Relaxed structures: NbSi2

In NbSi2, one Nb atom in 9 was replaced by Ti, Zr or W. All runs used one cell of 27 atoms, in which the atoms and the lattice relaxed.

Ti substituting for Nb in NbSi2 (P3112), 1 in 9, relaxed in r2SCAN:
27
Lattice="2.391 4.1413 -6.5769 2.3967 -4.1453 -6.5774 -4.7884 0.003 -6.5774" pbc="T T T"
Nb -1.193 -2.066 -15.35
Si 1.133 -0.641 -15.349
Si -1.121 0.664 -15.347
Si -2.389 -2.828 -13.154
Si 0.002 -1.315 -13.15
Nb -2.393 0.003 -13.154
Nb 2.393 0.004 -13.163
Si 0.011 1.334 -13.168
Nb 1.192 -2.075 -10.954
Si 3.643 -0.657 -10.966
Si 1.139 0.654 -10.966
Nb -1.2 2.07 -10.963
Si -1.238 -3.465 -10.948
Si -1.151 -0.678 -10.949
Si 1.26 -3.489 -8.77
Ti -1.194 -2.072 -8.77
Si -3.649 -0.655 -8.77
Si 1.121 -0.662 -8.767
Si -1.136 0.637 -8.77
Nb 1.192 2.065 -8.767
Si -0.01 -1.338 -6.591
Nb -2.395 -0.007 -6.577
Si -0.007 1.318 -6.573
Si 2.391 2.827 -6.575
Nb 1.205 -2.068 -4.385
Si -1.137 -0.659 -4.386
Si 1.139 0.657 -4.386

Ti substituting for Nb in NbSi2 (P3112), 1 in 9, relaxed in PBEsol:
27
Lattice="2.3779 4.1186 -6.569 2.3835 -4.1227 -6.5695 -4.7621 0.0028 -6.5695" pbc="T T T"
Nb -1.187 -2.055 -15.331
Si 1.136 -0.643 -15.33
Si -1.124 0.665 -15.329
Si 0.011 1.335 -13.153
Si -2.376 -2.805 -13.138
Si 0.002 -1.316 -13.134
Nb -2.38 0.003 -13.138
Nb 2.38 0.003 -13.147
Si 3.615 -0.658 -10.953
Si 1.14 0.655 -10.953
Si -1.224 -3.442 -10.934
Nb 1.186 -2.064 -10.941
Si -1.152 -0.679 -10.935
Nb -1.193 2.058 -10.95
Si 1.243 -3.464 -8.759
Ti -1.188 -2.061 -8.759
Si -3.62 -0.657 -8.759
Si 1.124 -0.663 -8.757
Si -1.139 0.639 -8.759
Nb 1.185 2.054 -8.757
Si -0.01 -1.339 -6.584
Nb -2.382 -0.007 -6.568
Si -0.007 1.319 -6.565
Si 2.378 2.802 -6.568
Nb 1.198 -2.057 -4.381
Si -1.138 -0.66 -4.381
Si 1.14 0.658 -4.381

W substituting for Nb in NbSi2 (P3112), 1 in 9, relaxed in r2SCAN:
27
Lattice="2.3845 4.13 -6.5652 2.3957 -4.1361 -6.5649 -4.7798 0.0067 -6.5649" pbc="T T T"
Nb -1.193 -2.067 -15.317
Si 1.145 -0.642 -15.313
Si -1.126 0.672 -15.324
Si -2.385 -2.821 -13.129
Si -0.004 -1.306 -13.13
Nb 2.39 -0.011 -13.12
Si 0.005 1.314 -13.143
Si -2.387 2.826 -13.128
Nb 1.205 -2.063 -10.952
Si -1.256 -3.465 -10.925
Si -1.135 -0.661 -10.928
Si 3.651 -0.661 -10.938
Si 1.13 0.657 -10.942
Nb -1.192 2.068 -10.929
Si 1.24 -3.469 -8.753
W -1.191 -2.065 -8.753
Si -3.626 -0.66 -8.753
Si 1.129 -0.67 -8.758
Nb 1.194 2.067 -8.755
Si -1.144 0.64 -8.748
Si -0.011 -1.309 -6.582
Nb -2.392 0.017 -6.558
Nb 2.393 -0.007 -6.577
Si 0.003 1.306 -6.569
Nb 1.185 -2.073 -4.384
Si -1.134 -0.653 -4.378
Si 1.139 0.648 -4.379

W substituting for Nb in NbSi2 (P3112), 1 in 9, relaxed in PBEsol:
27
Lattice="2.3738 4.1115 -6.5566 2.3825 -4.1162 -6.5564 -4.756 0.0052 -6.5564" pbc="T T T"
Nb -1.188 -2.057 -15.297
Si 1.145 -0.646 -15.293
Si -1.13 0.67 -15.304
Si -0.003 -1.31 -13.113
Nb 2.378 -0.009 -13.104
Si 0.004 1.315 -13.125
Si -2.375 2.803 -13.111
Si -1.242 -3.448 -10.912
Nb 1.197 -2.054 -10.936
Si -1.137 -0.66 -10.915
Si 3.623 -0.661 -10.924
Si 1.134 0.658 -10.927
Nb -1.186 2.058 -10.916
Si 1.228 -3.449 -8.742
W -1.186 -2.056 -8.742
Si -3.603 -0.66 -8.742
Si 1.133 -0.668 -8.747
Si -1.145 0.644 -8.737
Nb 1.188 2.058 -8.744
Si 2.381 -2.804 -6.556
Si -0.008 -1.311 -6.572
Nb 2.381 -0.006 -6.568
Si 0.002 1.31 -6.56
Nb -2.38 0.014 -6.55
Nb 1.18 -2.062 -4.377
Si -1.136 -0.655 -4.372
Si 1.141 0.651 -4.373
